Computed properties of Zr2Sn3S7Se3 (Cm)

The starting structure is that of SnS2 (P-3m1), with 3/10 of the S replaced by Se and 2/5 of the Sn replaced by Zr in one ordered arrangement.

How was it computed?
HSE06+D3: hybrid DFT (VASP), gave the structure
r2SCAN+D3(BJ): meta-GGA DFT (our DFT code), relaxed for itself
MACE-MPA-0+D3(BJ): machine-learned potential, relaxed for itself

Computing times, on virtual CPUs of a shared AMD EPYC server
Method | k-points | One run
HSE06+D3 (VASP) | 3×2×3 | not given
r2SCAN+D3(BJ) (our DFT code) | 6×3×6 | 2.6 min on 1 CPU
r2SCAN+rVV10 (VASP) | 6×3×6 | not given
TM (VASP) | 6×3×6 | not given
HISS (our DFT code) | 4×2×4 | 1.9 min on 2 CPUs
MACE-MPA-0+D3(BJ) | n/a | under 1 s on 1 CPU
One run is the wall time to compute the 15-atom cell from scratch, at fixed geometry with those k-points, plus any analysis of its bands, orbitals and charges, which differs between methods. Semilocal runs correct the energies, forces and stresses of HSE06+D3 (VASP) and HISS (our DFT code) for a coarse k-mesh, and a single run's time leaves them out.

The formation energy's elemental references include the S8 molecule. HSE06+D3 (VASP): In tests on layered crystals, this functional mostly had a layer's own lattice within 1%, but put the layers 2 to 3% too far apart. The HSE06+D3 k-mesh is coarse, which can put its gap about 0.1 eV off.

Where are the atoms?
The crystal is monoclinic (Cm). Its primitive cell in POSCAR format:
Zr2Sn3S7Se3
1.0
0 3.6956 0
-1.9946 0 8.7012
11.4331 -1.8478 -0.0851
S Se Zr Sn
7 3 2 3
Direct
0.9784 0.2775 0.9568
0.3802 0.4723 0.7605
0.018 0.7317 0.0361
0.781 0.6725 0.562
0.4238 0.9314 0.8477
0.5812 0.079 0.1625
0.2217 0.3287 0.4434
0.6155 0.5097 0.231
0.1823 0.8845 0.3646
0.8146 0.1086 0.6291
0.003 0.0139 0.0059
0.4007 0.1952 0.8014
0.8013 0.4019 0.6026
0.2015 0.5981 0.4029
0.5968 0.7951 0.1935

What is known of its stability?
At 0 K, rVV10 in our DFT code finds no imaginary vibration at the zone centre.

What does the calculation predict?
Method | Band gap (eV) | Formation energy (eV/atom) | Volume per atom (Å³) | Bulk modulus (GPa)
HSE06+D3 | 1.59 | n/a | 24.47 | n/a
r2SCAN+D3(BJ) | 1.09 | −1.028 | 24.02 | n/a
MACE-MPA-0+D3(BJ) | n/a | −0.914 | 22.98 | 38

In HSE06+D3 the gap is indirect. Local-orbital LDA in the program CP2K disagrees on the band gap, giving 0.50 eV. rVV10 in our DFT code disagrees on the band gap, giving 0.64 eV.